Relaxed structures: MgSn5O6

In MgSn5O6 at 3 GPa, every Sn atom was replaced by Cu, Ge or Pb. Each began in the structure of MgSn5O6, and the atoms and the lattice relaxed at 3 GPa within its symmetry.

MgSn5O6 (P4mm), at 3 GPa, relaxed in r2SCAN+rVV10 (VASP):
{"group": "P4mm", "cell": {"a": 3.792, "c": 13.309}, "sites": [["Mg", "1b", 0.5, 0.5, 0.2895], ["O", "2c", 0, 0.5, 0.0032], ["O", "2c", 0, 0.5, 0.324], ["O", "2c", 0, 0.5, 0.6636], ["Sn", "1a", 0, 0, 0.0871], ["Sn", "1a", 0, 0, 0.4058], ["Sn", "1a", 0, 0, 0.7467], ["Sn", "1b", 0.5, 0.5, 0.5752], ["Sn", "1b", 0.5, 0.5, 0.9141]]}

MgCu5O6 (P4mm), at 3 GPa, relaxed in r2SCAN+rVV10 (VASP):
{"group": "P4mm", "cell": {"a": 3.805, "c": 9.074}, "sites": [["Cu", "1a", 0, 0, 0.0274], ["Cu", "1a", 0, 0, 0.3652], ["Cu", "1a", 0, 0, 0.7015], ["Cu", "1b", 0.5, 0.5, 0.6411], ["Cu", "1b", 0.5, 0.5, 0.9601], ["Mg", "1b", 0.5, 0.5, 0.2861], ["O", "2c", 0, 0.5, 0.002], ["O", "2c", 0, 0.5, 0.3356], ["O", "2c", 0, 0.5, 0.6718]]}

MgCu5O6 (P4mm), at 3 GPa, relaxed in rev-vdW-DF2 (VASP):
{"group": "P4mm", "cell": {"a": 3.828, "c": 9.188}, "sites": [["Cu", "1a", 0, 0, 0.0327], ["Cu", "1a", 0, 0, 0.367], ["Cu", "1a", 0, 0, 0.7056], ["Cu", "1b", 0.5, 0.5, 0.6378], ["Cu", "1b", 0.5, 0.5, 0.9581], ["Mg", "1b", 0.5, 0.5, 0.2829], ["O", "2c", 0, 0.5, 0.0026], ["O", "2c", 0, 0.5, 0.3337], ["O", "2c", 0, 0.5, 0.6717]]}

MgGe5O6 (P4mm), at 3 GPa, relaxed in r2SCAN+rVV10 (VASP):
{"group": "P4mm", "cell": {"a": 3.591, "c": 12.309}, "sites": [["Ge", "1a", 0, 0, 0.0771], ["Ge", "1a", 0, 0, 0.4091], ["Ge", "1a", 0, 0, 0.7436], ["Ge", "1b", 0.5, 0.5, 0.5793], ["Ge", "1b", 0.5, 0.5, 0.9112], ["Mg", "1b", 0.5, 0.5, 0.283], ["O", "2c", 0, 0.5, 0.3332], ["O", "2c", 0, 0.5, 0.6664], ["O", "2c", 0, 0.5, 0.9988]]}

MgGe5O6 (P4mm), at 3 GPa, relaxed in rev-vdW-DF2 (VASP):
{"group": "P4mm", "cell": {"a": 3.649, "c": 12.276}, "sites": [["Ge", "1a", 0, 0, 0.0811], ["Ge", "1a", 0, 0, 0.4068], ["Ge", "1a", 0, 0, 0.7446], ["Ge", "1b", 0.5, 0.5, 0.5791], ["Ge", "1b", 0.5, 0.5, 0.9143], ["Mg", "1b", 0.5, 0.5, 0.282], ["O", "2c", 0, 0.5, 0.0013], ["O", "2c", 0, 0.5, 0.3291], ["O", "2c", 0, 0.5, 0.6656]]}

MgPb5O6 (P4mm), at 3 GPa, relaxed in r2SCAN+rVV10 (VASP):
{"group": "P4mm", "cell": {"a": 3.965, "c": 13.155}, "sites": [["Mg", "1b", 0.5, 0.5, 0.2847], ["O", "2c", 0, 0.5, 0.0126], ["O", "2c", 0, 0.5, 0.3084], ["O", "2c", 0, 0.5, 0.6609], ["Pb", "1a", 0, 0, 0.1044], ["Pb", "1a", 0, 0, 0.3992], ["Pb", "1a", 0, 0, 0.752], ["Pb", "1b", 0.5, 0.5, 0.5725], ["Pb", "1b", 0.5, 0.5, 0.9236]]}

MgPb5O6 (P4mm), at 3 GPa, relaxed in rev-vdW-DF2 (VASP):
{"group": "P4mm", "cell": {"a": 4.002, "c": 13.109}, "sites": [["Mg", "1b", 0.5, 0.5, 0.284], ["O", "2c", 0, 0.5, 0.0128], ["O", "2c", 0, 0.5, 0.3075], ["O", "2c", 0, 0.5, 0.661], ["Pb", "1a", 0, 0, 0.1053], ["Pb", "1a", 0, 0, 0.3996], ["Pb", "1a", 0, 0, 0.7529], ["Pb", "1b", 0.5, 0.5, 0.5723], ["Pb", "1b", 0.5, 0.5, 0.9235]]}
